Relaxed structures: Cd3ZnS3Se

One point defect at a time was put into Cd3ZnS3Se: S vacancy (next to 3 Cd and 1 Zn); S-on-Se antisite; Cd interstitial. The perfect cell has 32 atoms. Its lattice was held, and the atoms relaxed.

Cd3ZnS3Se (Amm2), relaxed in HSE06:
{"group": "Amm2", "cell": {"a": 4.116, "b": 8.26, "c": 11.693}, "sites": [["Cd", "2a", 0, 0, 0.0082], ["Cd", "4e", 0.5, 0.2413, 0.247], ["S", "2b", 0.5, 0, 0.3864], ["S", "4d", 0, 0.2366, 0.6189], ["Se", "2b", 0.5, 0, 0.874], ["Zn", "2a", 0, 0, 0.4997]]}

A neutral S vacancy (next to 3 Cd and 1 Zn) in Cd3ZnS3Se (Amm2), 32-atom cell, relaxed in HSE06:
31
Lattice="0 -8.2601 0 -8.233 4.1301 -5.8465 8.233 -4.1301 -5.8465" pbc="T T T"
Cd 0 -8.255 -11.628
S 0 -6.057 -10.321
S 0 -2.139 -10.263
Cd -2.018 -6.228 -8.772
Cd 2.018 -6.228 -8.772
Cd -2.142 -2.133 -8.808
Cd 2.142 -2.133 -8.808
S 2.061 -8.327 -7.214
S 6.176 -8.164 -7.159
S -2.061 -0.067 -7.214
S -6.176 0.096 -7.159
Se -1.903 -4.185 -7.14
Se 1.903 -4.185 -7.14
Zn 0 -0.604 -6.245
Zn 4.135 -8.242 -5.806
Cd -4.15 -4.106 -5.82
Cd 4.15 -4.106 -5.82
Zn -4.135 0.018 -5.806
Cd 0 -4.543 -5.225
S 4.155 -10.204 -4.44
S 4 -6.271 -4.439
S 0 -2.011 -4.437
S -4.155 -1.944 -4.44
S -4 1.989 -4.439
Cd -1.666 -5.911 -3.133
Cd 1.666 -5.911 -3.133
Cd -2.088 -2.034 -2.939
Cd 2.088 -2.034 -2.939
Se 2.022 -8.062 -1.584
Se -2.022 0.198 -1.584
Zn 0 -4.06 0.001

A neutral S vacancy (next to 3 Cd and 1 Zn) in Cd3ZnS3Se (Amm2), 32-atom cell, relaxed in PBEsol:
31
Lattice="0 -8.1689 0 -8.1365 4.0845 -5.7833 8.1365 -4.0845 -5.7833" pbc="T T T"
Cd 0 -0.003 -11.501
S 0 -5.985 -10.219
S 0 -2.124 -10.151
Cd -1.994 -6.159 -8.678
Cd 1.994 -6.159 -8.678
Cd -2.119 -2.105 -8.706
Cd 2.119 -2.105 -8.706
S 2.046 -8.228 -7.126
S 6.103 -8.078 -7.072
S -2.046 -0.059 -7.126
S -6.103 0.091 -7.072
Se -1.866 -4.139 -7.05
Se 1.866 -4.139 -7.05
Zn 0 -0.597 -6.181
Cd -4.109 -4.066 -5.756
Cd 4.109 -4.066 -5.756
Zn 4.085 -8.149 -5.745
Zn -4.085 0.02 -5.745
Cd 0 -4.511 -5.148
S 4.107 -10.087 -4.398
S 3.944 -6.208 -4.387
S 0 -1.998 -4.396
S -4.107 -1.918 -4.398
S -3.944 1.961 -4.387
Cd -1.616 -5.831 -3.118
Cd 1.616 -5.831 -3.118
Cd -2.065 -2.021 -2.907
Cd 2.065 -2.021 -2.907
Se 1.996 -7.962 -1.583
Se -1.996 0.207 -1.583
Zn 0 -4.018 -0.002

A neutral S vacancy (next to 3 Cd and 1 Zn) in Cd3ZnS3Se (Amm2), 32-atom cell, relaxed in r2SCAN:
31
Lattice="0 -8.2401 0 -8.1998 4.1201 -5.8324 8.1998 -4.1201 -5.8324" pbc="T T T"
Cd 0 -8.238 -11.598
S 0 -6.031 -10.306
S 0 -2.143 -10.241
Cd -2.138 -2.13 -8.781
Cd 2.138 -2.13 -8.781
Cd -2.008 -6.214 -8.748
Cd 2.008 -6.214 -8.748
S 2.054 -8.303 -7.182
S -2.054 -0.063 -7.182
S 6.15 -8.148 -7.132
Se -1.889 -4.176 -7.113
Se 1.889 -4.176 -7.113
S -6.15 0.093 -7.132
Zn 0 -0.606 -6.232
Zn 4.12 -8.221 -5.792
Cd -4.143 -4.098 -5.802
Cd 4.143 -4.098 -5.802
Zn -4.12 0.019 -5.792
Cd 0 -4.55 -5.2
S 4.14 -10.169 -4.436
S 3.978 -6.265 -4.431
S 0 -2.005 -4.437
S -4.14 -1.929 -4.436
S -3.978 1.975 -4.431
Cd -1.631 -5.89 -3.145
Cd 1.631 -5.89 -3.145
Cd -2.081 -2.033 -2.93
Cd 2.081 -2.033 -2.93
Se 2.013 -8.033 -1.592
Se -2.013 0.207 -1.592
Zn 0 -4.05 0

A neutral S-on-Se antisite in Cd3ZnS3Se (Amm2), 32-atom cell, relaxed in HSE06:
{"group": "Imm2", "cell": {"a": 8.26, "b": 16.466, "c": 11.693}, "sites": [["Cd", "4c", 0.2416, 0, 0.2471], ["Cd", "4c", 0.2483, 0.5, 0.2513], ["Cd", "4d", 0, 0.1215, 0.0023], ["Cd", "4d", 0, 0.3752, 0.0106], ["Cd", "8e", 0.2413, 0.2488, 0.2464], ["S", "2a", 0, 0, 0.3866], ["S", "2a", 0, 0, 0.8735], ["S", "2b", 0, 0.5, 0.3857], ["S", "4d", 0, 0.2496, 0.3863], ["S", "8e", 0.2356, 0.1246, 0.6209], ["S", "8e", 0.2385, 0.3758, 0.6168], ["Se", "2b", 0, 0.5, 0.8748], ["Se", "4d", 0, 0.2504, 0.8744], ["Zn", "4d", 0, 0.125, 0.5004], ["Zn", "4d", 0, 0.3752, 0.4994]]}

A neutral S-on-Se antisite in Cd3ZnS3Se (Amm2), 32-atom cell, relaxed in PBEsol:
{"group": "Imm2", "cell": {"a": 8.169, "b": 16.273, "c": 11.567}, "sites": [["Cd", "4c", 0.2405, 0.5, 0.2469], ["Cd", "4c", 0.2474, 0, 0.2513], ["Cd", "4d", 0, 0.1247, 0.0116], ["Cd", "4d", 0, 0.3786, 0.0026], ["Cd", "8e", 0.2402, 0.2513, 0.2462], ["S", "2a", 0, 0, 0.3866], ["S", "2b", 0, 0.5, 0.3876], ["S", "2b", 0, 0.5, 0.8731], ["S", "4d", 0, 0.2504, 0.3873], ["S", "8e", 0.2344, 0.3755, 0.6206], ["S", "8e", 0.2375, 0.1242, 0.6162], ["Se", "2a", 0, 0, 0.8746], ["Se", "4d", 0, 0.2494, 0.8741], ["Zn", "4d", 0, 0.1248, 0.499], ["Zn", "4d", 0, 0.375, 0.5]]}

A neutral S-on-Se antisite in Cd3ZnS3Se (Amm2), 32-atom cell, relaxed in r2SCAN:
{"group": "Imm2", "cell": {"a": 8.24, "b": 16.4, "c": 11.665}, "sites": [["Cd", "4c", 0.241, 0.5, 0.2471], ["Cd", "4c", 0.2477, 0, 0.2513], ["Cd", "4d", 0, 0.1248, 0.0114], ["Cd", "4d", 0, 0.3785, 0.0027], ["Cd", "8e", 0.2407, 0.2513, 0.2464], ["S", "2a", 0, 0, 0.3867], ["S", "2b", 0, 0.5, 0.3877], ["S", "2b", 0, 0.5, 0.8732], ["S", "4d", 0, 0.2504, 0.3874], ["S", "8e", 0.2342, 0.3754, 0.6203], ["S", "8e", 0.2371, 0.1242, 0.616], ["Se", "2a", 0, 0, 0.8747], ["Se", "4d", 0, 0.2495, 0.8742], ["Zn", "4d", 0, 0.1248, 0.4993], ["Zn", "4d", 0, 0.375, 0.5003]]}

A neutral Cd interstitial in Cd3ZnS3Se (Amm2), 32-atom cell, relaxed in HSE06:
33
Lattice="0 -8.2601 0 -8.233 4.1301 -5.8465 8.233 -4.1301 -5.8465" pbc="T T T"
Cd 0.02 -8.255 -11.636
S -0.173 -2.225 -10.432
S 0.015 -6.118 -10.288
Cd 1.958 -2.225 -9.111
Cd 2.124 -6.388 -8.842
Cd -2.04 -6.261 -8.785
Cd -1.993 -1.839 -8.688
S 1.948 -8.54 -7.488
Se 2.19 -4.173 -7.36
Se -6.131 -4.062 -7.337
Se -1.977 -4.062 -7.337
S -6.182 0.118 -7.026
S -1.926 0.118 -7.026
Zn 4.179 -8.4 -6.487
Cd 4.179 -6.052 -5.932
Cd 4.179 -3.196 -5.914
Zn 0.159 -0.09 -5.896
Zn -4.054 0.006 -5.856
Cd -4.054 -4.124 -5.785
Cd 0.105 -4.125 -5.79
S 0.297 -6.356 -4.585
S -4.054 -1.962 -4.472
S -4.054 1.948 -4.509
S 4.179 -9.581 -4.383
S 0.11 -1.988 -4.441
S 4.179 -4.818 -3.762
Cd -1.833 -6.355 -3.265
Cd -1.999 -2.258 -2.995
Cd 2.165 -2.131 -2.939
Cd 2.118 -5.97 -2.841
S -1.823 -4.41 -1.642
Se -2.066 -0.043 -1.513
Zn -0.034 -4.22 -0.05

A neutral Cd interstitial in Cd3ZnS3Se (Amm2), 32-atom cell, relaxed in PBEsol:
33
Lattice="0 -8.1689 0 -8.1365 4.0845 -5.7833 8.1365 -4.0845 -5.7833" pbc="T T T"
Cd 0.032 -8.163 -11.512
S -0.193 -2.21 -10.332
S 0 -6.054 -10.166
Cd 1.92 -2.19 -9.028
Cd -2.048 -6.257 -8.69
Cd 2.092 -6.324 -8.746
Cd -2 -1.832 -8.607
S 1.943 -8.446 -7.387
Se 2.162 -4.119 -7.287
Se -1.96 -4.045 -7.28
S -6.114 0.082 -6.92
S -1.899 0.082 -6.92
Zn 4.13 -8.277 -6.399
Cd 4.13 -5.922 -5.895
Cd 4.13 -3.076 -5.89
Zn 0.17 -0.102 -5.821
Zn -4.007 -0.006 -5.785
Cd -4.007 -4.079 -5.717
Cd 0.091 -4.078 -5.728
S 0.316 -6.294 -4.549
S -4.007 1.918 -4.462
S 0.123 -1.969 -4.383
S -4.007 -1.938 -4.417
S 4.13 -9.41 -4.314
S 4.13 -4.678 -3.711
Cd -1.797 -6.274 -3.245
Cd -1.968 -2.24 -2.962
Cd 2.172 -2.173 -2.907
Cd 2.123 -5.917 -2.823
S -1.82 -4.362 -1.603
Se 2.084 -8.129 -1.497
Se -2.039 -0.035 -1.504
Zn -0.047 -4.187 -0.038

A neutral Cd interstitial in Cd3ZnS3Se (Amm2), 32-atom cell, relaxed in r2SCAN:
33
Lattice="0 -8.2401 0 -8.1998 4.1201 -5.8324 8.1998 -4.1201 -5.8324" pbc="T T T"
Cd 0.023 -8.242 -11.603
S -0.21 -2.237 -10.416
S -0.01 -6.103 -10.262
Cd 1.924 -2.224 -9.107
Cd 2.099 -6.382 -8.828
Cd -2.072 -6.293 -8.762
Cd -2.018 -1.841 -8.657
S 1.945 -8.526 -7.464
Se 2.178 -4.164 -7.352
Se -1.973 -4.074 -7.325
S -6.161 0.098 -6.969
S -1.914 0.098 -6.969
Zn 4.162 -8.327 -6.472
Cd 4.162 -3.11 -5.955
Cd 4.162 -5.983 -5.936
Zn 0.176 -0.101 -5.876
Cd -4.038 -4.118 -5.757
Cd 0.101 -4.121 -5.77
Zn -4.038 0.001 -5.821
S 0.334 -6.357 -4.584
S -4.038 -1.952 -4.457
S -4.038 1.934 -4.488
S 4.162 -9.498 -4.383
S 0.134 -1.983 -4.429
S 4.162 -4.733 -3.759
Cd -1.8 -6.344 -3.275
Cd -1.975 -2.262 -2.996
Cd 2.196 -2.173 -2.929
Cd 2.142 -5.961 -2.824
S -1.821 -4.406 -1.632
Se 2.097 -8.194 -1.493
Se -2.054 -0.044 -1.519
Zn -0.052 -4.221 -0.043
